Crystal record: Zr2GeSiTe8 (Pmmm)

This crystal was derived from Sn2GeSiO8 (Pmmm; itself made from SnO2 by substitution) by replacing Sn by Pb, then replacing Pb by Zr, then replacing O by Te.

PBEsol: plane-wave DFT (VASP), gave the structure
MACE-MPA-0: machine-learned potential, relaxed for itself
r2SCAN+rVV10: meta-GGA DFT (VASP), at the PBEsol geometry

Computing times, on virtual CPUs of a shared server
Method | k-points | One run
PBEsol (VASP) | 8×4×4 | 2.5 min on 8 CPUs
r2SCAN+rVV10 (VASP) | 8×4×4 | 5.4 min on 8 CPUs
HSE03 (VASP) | 5×2×2 | 5.8 min on 16 CPUs
MACE-MPA-0 | n/a | under 1 s on 1 CPU
One run is the wall time to compute the 12-atom cell from scratch, at fixed geometry with those k-points, plus any analysis of its bands, orbitals and charges, which differs between methods.

A machine-learned potential finds that this structure, once disturbed, distorts and gains at least 95 meV per atom. The density of states is a broadened average over interpolated bands, and can be 20% or more from the value at the Fermi level itself.

Orthorhombic, Pmmm (No. 47), with a = 3.909 Å, b = 9.658 Å, c = 9.684 Å
Te 2t (1/2, 1/2, 0.292), 2m (0, 0.290, 0), 2s (1/2, 0, 0.189), 2n (0, 0.206, 1/2)
Si 1a (0, 0, 0)
Ge 1d (1/2, 0, 1/2)
Zr 1f (1/2, 1/2, 0), 1g (0, 1/2, 1/2)

At 0 K, MACE-MPA-0 finds it unstable, with imaginary vibration at the zone centre (down to 51i cm⁻¹).

Property | Method and value
Formation energy (eV/atom) | PBEsol gives −0.230, MACE-MPA-0 gives −0.271
Volume per atom (Å³) | PBEsol gives 30.47, MACE-MPA-0 gives 31.38
Density of states within 0.4 eV of E_F (states/eV per atom) | PBEsol gives 0.60, r2SCAN+rVV10 gives 0.54

It has no band gap in PBEsol, and the states at the Fermi level are mainly Te p.